NiCdZnSn (P3m1)

The starting structure is that of SnCu (P6_3/mmc), with half of the Sn replaced by Cd and Cu replaced by equal parts of Ni and Zn in one ordered arrangement.

Method
Structure relaxed by PBEsol in the program VASP. Relaxed separately: the machine-learned potential SevenNet-l3i5.

Computing times, on virtual CPUs of a shared server
Method | k-points | One run
PBEsol (VASP) | 10×10×7 | 3.2 min on 1 CPU
SevenNet-l3i5 | n/a | under 1 s on 1 CPU
One run is the wall time to compute the 4-atom cell from scratch, at fixed geometry with those k-points, plus any analysis of its bands, orbitals and charges, which differs between methods.

The density of states is a broadened average over interpolated bands, and can be 20% or more from the value at the Fermi level itself. The properties listed below are for a state with no moment on Ni. The Fermi velocity is from interpolated bands, which at times puts it 10 to 20% too low.

Structure
Trigonal, P3m1 (No. 156), with a = 4.216 Å, c = 4.827 Å
Ni 1a (0, 0, 0.987)
Zn 1a (0, 0, 0.488)
Cd 1b (1/3, 2/3, 0.213)
Sn 1c (2/3, 1/3, 0.812)

Properties
Formation energy (eV/atom): PBEsol gives −0.044, SevenNet-l3i5 gives −0.069
Volume per atom (Å³): PBEsol gives 18.57, SevenNet-l3i5 gives 19.65
Bulk modulus (GPa): PBEsol gives 78, SevenNet-l3i5 gives 59
Density of states at E_F (states/eV per atom): PBEsol gives 0.52
Shear modulus (GPa): PBEsol gives 21, SevenNet-l3i5 gives 15
Debye temperature from elasticity (K): PBEsol gives 208, SevenNet-l3i5 gives 178
Highest phonon at Γ (cm⁻¹): PBEsol gives 264, SevenNet-l3i5 gives 244
Mean Fermi velocity (10⁵ m/s): PBEsol gives 7.7

It has no band gap in PBEsol.

Stability
At 0 K, PBEsol finds no imaginary vibration at the zone centre.